Relaxed structures: RuCu3

Shear strain was applied to RuCu3 between [110] and [001]. The strain is the decrease of the right angle between them, in hundredths of a radian. Indices refer to the conventional cell of the ordered crystal (P4/mmm). On the cubic axes of the simpler crystal in which Ru and Cu aren't told apart, [001] is of the type <100> and [110] is of the type <100>. Only the atoms relaxed in the strained cells.

RuCu3 (P4/mmm), +1.5% shear strain between [110] and [001], relaxed in PBEsol (VASP):
{"group": "C2/m", "cell": {"a": 3.581, "b": 3.581, "c": 7.468, "beta": 90.86}, "sites": [["Cu", "2c", 0, 0, 0.5], ["Cu", "4i", 0.0011, 0.5, 0.26], ["Ru", "2a", 0, 0, 0]]}

RuCu3 (P4/mmm), +3% shear strain between [110] and [001], relaxed in PBEsol (VASP):
{"group": "C2/m", "cell": {"a": 3.581, "b": 3.581, "c": 7.468, "beta": 91.72}, "sites": [["Cu", "2c", 0, 0, 0.5], ["Cu", "4i", 0.0022, 0.5, 0.26], ["Ru", "2a", 0, 0, 0]]}

RuCu3 (P4/mmm), +4.5% shear strain between [110] and [001], relaxed in PBEsol (VASP):
{"group": "C2/m", "cell": {"a": 3.581, "b": 3.581, "c": 7.469, "beta": 92.58}, "sites": [["Cu", "2c", 0, 0, 0.5], ["Cu", "4i", 0.0034, 0.5, 0.26], ["Ru", "2a", 0, 0, 0]]}
